Relaxed structures: In6PAs4Sb

A uniaxial stress strained In6PAs4Sb along [0001]. Positive strain is tensile. The atoms and the rest of the lattice relaxed, so that the only stress is the imposed one.

In6PAs4Sb (P3m1), relaxed in PBE (Quantum ESPRESSO):
{"group": "P3m1", "cell": {"a": 4.398, "c": 21.591}, "sites": [["As", "1a", 0, 0, 0.0063], ["As", "1a", 0, 0, 0.4919], ["As", "1c", "2/3", "1/3", 0.327], ["As", "1c", "2/3", "1/3", 0.8415], ["In", "1a", 0, 0, 0.3676], ["In", "1a", 0, 0, 0.8824], ["In", "1b", "1/3", "2/3", 0.0473], ["In", "1b", "1/3", "2/3", 0.5327], ["In", "1c", "2/3", "1/3", 0.2028], ["In", "1c", "2/3", "1/3", 0.7183], ["P", "1b", "1/3", "2/3", 0.1671], ["Sb", "1b", "1/3", "2/3", 0.6653]]}

In6PAs4Sb (P3m1), -1.2% uniaxial strain along [0001], relaxed in PBE (Quantum ESPRESSO):
{"group": "P3m1", "cell": {"a": 4.41, "c": 21.333}, "sites": [["As", "1a", 0, 0, 0.0067], ["As", "1a", 0, 0, 0.4922], ["As", "1c", "2/3", "1/3", 0.3274], ["As", "1c", "2/3", "1/3", 0.842], ["In", "1a", 0, 0, 0.3672], ["In", "1a", 0, 0, 0.882], ["In", "1b", "1/3", "2/3", 0.0469], ["In", "1b", "1/3", "2/3", 0.5323], ["In", "1c", "2/3", "1/3", 0.2024], ["In", "1c", "2/3", "1/3", 0.7179], ["P", "1b", "1/3", "2/3", 0.1675], ["Sb", "1b", "1/3", "2/3", 0.6656]]}

In6PAs4Sb (P3m1), +1.2% uniaxial strain along [0001], relaxed in PBE (Quantum ESPRESSO):
{"group": "P3m1", "cell": {"a": 4.386, "c": 21.851}, "sites": [["As", "1a", 0, 0, 0.0059], ["As", "1a", 0, 0, 0.4915], ["As", "1c", "2/3", "1/3", 0.3266], ["As", "1c", "2/3", "1/3", 0.8411], ["In", "1a", 0, 0, 0.3679], ["In", "1a", 0, 0, 0.8828], ["In", "1b", "1/3", "2/3", 0.0476], ["In", "1b", "1/3", "2/3", 0.5331], ["In", "1c", "2/3", "1/3", 0.2031], ["In", "1c", "2/3", "1/3", 0.7186], ["P", "1b", "1/3", "2/3", 0.1666], ["Sb", "1b", "1/3", "2/3", 0.6651]]}

In6PAs4Sb (P3m1), +2.4% uniaxial strain along [0001], relaxed in PBE (Quantum ESPRESSO):
{"group": "P3m1", "cell": {"a": 4.375, "c": 22.11}, "sites": [["As", "1a", 0, 0, 0.0056], ["As", "1a", 0, 0, 0.4912], ["As", "1c", "2/3", "1/3", 0.3262], ["As", "1c", "2/3", "1/3", 0.8408], ["In", "1a", 0, 0, 0.3683], ["In", "1a", 0, 0, 0.8831], ["In", "1b", "1/3", "2/3", 0.0479], ["In", "1b", "1/3", "2/3", 0.5335], ["In", "1c", "2/3", "1/3", 0.2034], ["In", "1c", "2/3", "1/3", 0.719], ["P", "1b", "1/3", "2/3", 0.1663], ["Sb", "1b", "1/3", "2/3", 0.6648]]}

In6PAs4Sb (P3m1), +2.4% uniaxial strain along [0001], other dimensions held, relaxed in PBE (Quantum ESPRESSO):
{"group": "P3m1", "cell": {"a": 4.398, "c": 22.11}, "sites": [["As", "1a", 0, 0, 0.0057], ["As", "1a", 0, 0, 0.4914], ["As", "1c", "2/3", "1/3", 0.3264], ["As", "1c", "2/3", "1/3", 0.8409], ["In", "1a", 0, 0, 0.3681], ["In", "1a", 0, 0, 0.883], ["In", "1b", "1/3", "2/3", 0.0478], ["In", "1b", "1/3", "2/3", 0.5334], ["In", "1c", "2/3", "1/3", 0.2033], ["In", "1c", "2/3", "1/3", 0.7188], ["P", "1b", "1/3", "2/3", 0.1663], ["Sb", "1b", "1/3", "2/3", 0.6651]]}
